LuGdRu2C4 (Pmma)

The starting structure is that of LuErRu2B4 (Pmc21), with Er replaced by Gd, and B replaced by C.

VASP relaxed the atoms and the lattice in PBE+U, with PBE PAW potentials (C, Ru_pv, Gd, Lu_3), a 520 eV cutoff, Gaussian smearing of 0.1 eV, U = 6 eV on Gd f and 6×4×4 k-points along the computed cell's own vectors. The spins are collinear and spin–orbit coupling is left out, so no moment has an orbital part. An atom's moment is the part within a sphere round it, so the atoms' moments needn't add up to the cell's. In a test, a search of spin orders like the one below ended with antiparallel spins for three in four known antiferromagnets, and with parallel ones for seven in eight ferromagnets.

Computing times, on virtual CPUs of a shared server
Method | k-points | Work | Runs | Total CPU time
PBE+U (VASP) | 6×4×4 | 1 cell of 16 atoms, relaxed | 4 | 3.4 h
A total includes any relaxation, mostly from another method's geometry, and further runs for band edges, spin states, other properties or references, whose cells and meshes can differ.

The atoms moved far, or the cell changed much in shape, as it relaxed. So its bonds may not be those of the starting structure. The PBE+U formation energy is against the pure elements, each relaxed by the same method, and has no fitted corrections. In a test on known compounds, such values lay typically 0.05 eV per atom from measured enthalpies, and over 0.18 in one case of ten. It doesn't show whether the crystal is stable against other compounds.

Net spin moment of the 16-atom cell: PBE+U gives 14.13 μB
Formation energy: PBE+U gives −0.110 eV/atom
Volume: PBE+U gives 13.64 Å³ per atom

In PBE+U the state given has parallel spins, and no gap or one of under 0.1 eV. Its spins started with sizes of 7 μB on Gd. The crystal was first relaxed from a start with parallel spins, and one other pattern of signs was then tried at that geometry. The first state is the one given. The other had antiparallel spins that cancel, and lay within 1 meV per atom of Gd of it, above or below. So small a difference leaves the true order open. The relaxation kept the symmetry of the atoms and their starting spins. Any distortions of under 0.02 Å were then averaged out. The crystal started in the space group Pmc21 and ended in Pmma.

The crystal is orthorhombic, Pmma (No. 51), with a = 7.534 Å, b = 4.760 Å, c = 6.086 Å. These and the sites are of the conventional cell, and the computed one has 16 atoms.

Element | Site | Position | Spin moment in PBE+U (μB)
C | 4k | 1/4, 0.3519, 0.2049 | 0.00
C | 4k | 1/4, 0.1455, 0.7125 | −0.01
Ru | 2f | 3/4, 1/2, 0.1158 | −0.03
Ru | 2e | 1/4, 0, 0.3823 | −0.02
Gd | 2d | 0, 1/2, 1/2 | 6.88
Lu | 2a | 0, 0, 0 | 0.00